Relaxed structures: CdSe

In CdSe, one Cd atom in 18 was replaced by Ca, Lu or Re. All runs used one cell of 36 atoms, in which the atoms and the lattice relaxed.

Ca substituting for Cd in CdSe (P63mc), 1 in 18, relaxed in r2SCAN (VASP):
{"group": "R3m", "cell": {"a": 13.097, "c": 21.326}, "sites": [["Ca", "3a", 0, 0, 0.8884], ["Cd", "3a", 0, 0, 0.222], ["Cd", "3a", 0, 0, 0.5566], ["Cd", "9b", 0.2207, 0.4415, 0.3869], ["Cd", "9b", 0.2216, 0.4432, 0.7248], ["Cd", "9b", 0.2219, 0.1109, 0.3887], ["Cd", "18c", 0.0026, 0.3346, 0.2223], ["Se", "3a", 0, 0, 0.0206], ["Se", "3a", 0, 0, 0.3476], ["Se", "3a", 0, 0, 0.682], ["Se", "9b", 0.2167, 0.4333, 0.5114], ["Se", "9b", 0.2211, 0.1106, 0.514], ["Se", "9b", 0.2217, 0.4435, 0.8495], ["Se", "18c", 0.0003, 0.332, 0.014]]}

Ca substituting for Cd in CdSe (P63mc), 1 in 18, relaxed in PBEsol (VASP):
{"group": "R3m", "cell": {"a": 12.988, "c": 21.169}, "sites": [["Ca", "3a", 0, 0, 0.8887], ["Cd", "3a", 0, 0, 0.2221], ["Cd", "3a", 0, 0, 0.5566], ["Cd", "9b", 0.2208, 0.4415, 0.3868], ["Cd", "9b", 0.2215, 0.4431, 0.7248], ["Cd", "9b", 0.2219, 0.1109, 0.3888], ["Cd", "18c", 0.0025, 0.3345, 0.2223], ["Se", "3a", 0, 0, 0.0209], ["Se", "3a", 0, 0, 0.3475], ["Se", "3a", 0, 0, 0.6819], ["Se", "9b", 0.2166, 0.4333, 0.5113], ["Se", "9b", 0.2212, 0.1106, 0.514], ["Se", "9b", 0.2218, 0.4435, 0.8495], ["Se", "18c", 0.0004, 0.332, 0.0139]]}

Lu substituting for Cd in CdSe (P63mc), 1 in 18, relaxed in r2SCAN (VASP):
{"group": "R3m", "cell": {"a": 13.106, "c": 21.406}, "sites": [["Cd", "3a", 0, 0, 0.2223], ["Cd", "3a", 0, 0, 0.5582], ["Cd", "9b", 0.2199, 0.11, 0.3896], ["Cd", "9b", 0.2202, 0.4404, 0.7226], ["Cd", "9b", 0.2212, 0.4425, 0.3871], ["Cd", "18c", 0.002, 0.3389, 0.8898], ["Lu", "3a", 0, 0, 0.8874], ["Se", "3a", 0, 0, 0.0129], ["Se", "3a", 0, 0, 0.3467], ["Se", "3a", 0, 0, 0.6835], ["Se", "9b", 0.2203, 0.1101, 0.5144], ["Se", "9b", 0.2212, 0.4424, 0.5144], ["Se", "9b", 0.222, 0.111, 0.1802], ["Se", "18c", 0.0013, 0.3339, 0.0144]]}

Lu substituting for Cd in CdSe (P63mc), 1 in 18, relaxed in PBEsol (VASP):
{"group": "R3m", "cell": {"a": 12.997, "c": 21.236}, "sites": [["Cd", "3a", 0, 0, 0.2224], ["Cd", "3a", 0, 0, 0.558], ["Cd", "9b", 0.22, 0.11, 0.3896], ["Cd", "9b", 0.2203, 0.4405, 0.7225], ["Cd", "9b", 0.2214, 0.4427, 0.3873], ["Cd", "18c", 0.0021, 0.3387, 0.8899], ["Lu", "3a", 0, 0, 0.8873], ["Se", "3a", 0, 0, 0.0132], ["Se", "3a", 0, 0, 0.3468], ["Se", "3a", 0, 0, 0.6832], ["Se", "9b", 0.2204, 0.1102, 0.5144], ["Se", "9b", 0.2208, 0.4416, 0.5142], ["Se", "9b", 0.2219, 0.111, 0.1802], ["Se", "18c", 0.0014, 0.334, 0.0144]]}

Re substituting for Cd in CdSe (P63mc), 1 in 18, relaxed in r2SCAN (VASP):
{"group": "R3m", "cell": {"a": 13.015, "c": 21.236}, "sites": [["Cd", "3a", 0, 0, 0.223], ["Cd", "3a", 0, 0, 0.5557], ["Cd", "9b", 0.2202, 0.1101, 0.0531], ["Cd", "9b", 0.2203, 0.1102, 0.7243], ["Cd", "9b", 0.2218, 0.1109, 0.3896], ["Cd", "18c", 0.0018, 0.3341, 0.8896], ["Re", "3a", 0, 0, 0.8863], ["Se", "3a", 0, 0, 0.0008], ["Se", "3a", 0, 0, 0.3477], ["Se", "3a", 0, 0, 0.6809], ["Se", "9b", 0.2046, 0.1023, 0.8522], ["Se", "9b", 0.2211, 0.1106, 0.1788], ["Se", "9b", 0.2221, 0.4442, 0.1815], ["Se", "18c", 0, 0.3345, 0.0151]]}

Re substituting for Cd in CdSe (P63mc), 1 in 18, relaxed in PBEsol (VASP):
{"group": "R3m", "cell": {"a": 12.908, "c": 21.083}, "sites": [["Cd", "3a", 0, 0, 0.2233], ["Cd", "3a", 0, 0, 0.5556], ["Cd", "9b", 0.2196, 0.1098, 0.0532], ["Cd", "9b", 0.2203, 0.1101, 0.7243], ["Cd", "9b", 0.2221, 0.111, 0.3896], ["Cd", "18c", 0.0019, 0.3343, 0.8897], ["Re", "3a", 0, 0, 0.8858], ["Se", "3a", 0, 0, 0.3479], ["Se", "3a", 0, 0, 0.6807], ["Se", "3a", 0, 0, 0.9998], ["Se", "9b", 0.2043, 0.1021, 0.8522], ["Se", "9b", 0.221, 0.1105, 0.1788], ["Se", "9b", 0.2221, 0.4442, 0.1814], ["Se", "18c", 0.0011, 0.3334, 0.3485]]}
